Relaxed structures: Na3SbSeS3

Biaxial strain was applied to Na3SbSeS3 in the (0001) plane. Positive strain is tensile. Indices refer to the conventional cell of the ordered crystal (R3m). The atoms and the rest of the lattice relaxed, so that the only stress is the imposed one.

Na3SbSeS3 (R3m), -0.75% biaxial strain in the (0001) plane, relaxed in r2SCAN (doubtful):
{"group": "R3m", "cell": {"a": 10.002, "c": 6.601}, "sites": [["Na", "9b", 0.0236, 0.5118, 0.0246], ["S", "9b", 0.2071, 0.4142, 0.778], ["Sb", "3a", 0, 0, 0.9858], ["Se", "3a", 0, 0, 0.6064]]}

Na3SbSeS3 (R3m), -0.75% biaxial strain in the (0001) plane, relaxed in PBE:
{"group": "R3m", "cell": {"a": 10.13, "c": 6.643}, "sites": [["Na", "9b", 0.0231, 0.5116, 0.0237], ["S", "9b", 0.2074, 0.4147, 0.7788], ["Sb", "3a", 0, 0, 0.9868], ["Se", "3a", 0, 0, 0.606]]}

Na3SbSeS3 (R3m), -1.5% biaxial strain in the (0001) plane, relaxed in r2SCAN (doubtful):
{"group": "R3m", "cell": {"a": 9.926, "c": 6.643}, "sites": [["Na", "9b", 0.0244, 0.5122, 0.0256], ["S", "9b", 0.2064, 0.4128, 0.7772], ["Sb", "3a", 0, 0, 0.9847], ["Se", "3a", 0, 0, 0.6071]]}

Na3SbSeS3 (R3m), -1.5% biaxial strain in the (0001) plane, relaxed in PBE:
{"group": "R3m", "cell": {"a": 10.053, "c": 6.686}, "sites": [["Na", "9b", 0.0238, 0.5119, 0.0246], ["S", "9b", 0.2067, 0.4133, 0.7779], ["Sb", "3a", 0, 0, 0.9858], ["Se", "3a", 0, 0, 0.6069]]}

Na3SbSeS3 (R3m), -2.25% biaxial strain in the (0001) plane, relaxed in r2SCAN (doubtful):
{"group": "R3m", "cell": {"a": 9.851, "c": 6.685}, "sites": [["Na", "9b", 0.0252, 0.5126, 0.0265], ["S", "9b", 0.2057, 0.4115, 0.7763], ["Sb", "3a", 0, 0, 0.9836], ["Se", "3a", 0, 0, 0.6078]]}

Na3SbSeS3 (R3m), -2.25% biaxial strain in the (0001) plane, relaxed in PBE:
{"group": "R3m", "cell": {"a": 9.977, "c": 6.73}, "sites": [["Na", "9b", 0.0246, 0.5123, 0.0255], ["S", "9b", 0.206, 0.4119, 0.777], ["Sb", "3a", 0, 0, 0.9848], ["Se", "3a", 0, 0, 0.6078]]}

Na3SbSeS3 (R3m), -2.25% biaxial strain in the (0001) plane, other dimensions held, relaxed in r2SCAN:
{"group": "R3m", "cell": {"a": 9.851, "c": 6.559}, "sites": [["Na", "9b", 0.0223, 0.5112, 0.024], ["S", "9b", 0.2055, 0.4111, 0.7795], ["Sb", "3a", 0, 0, 0.9857], ["Se", "3a", 0, 0, 0.6041]]}

Na3SbSeS3 (R3m), -2.25% biaxial strain in the (0001) plane, other dimensions held, relaxed in PBE:
{"group": "R3m", "cell": {"a": 9.977, "c": 6.601}, "sites": [["Na", "9b", 0.0216, 0.5108, 0.0228], ["S", "9b", 0.2057, 0.4115, 0.7803], ["Sb", "3a", 0, 0, 0.9869], ["Se", "3a", 0, 0, 0.6039]]}
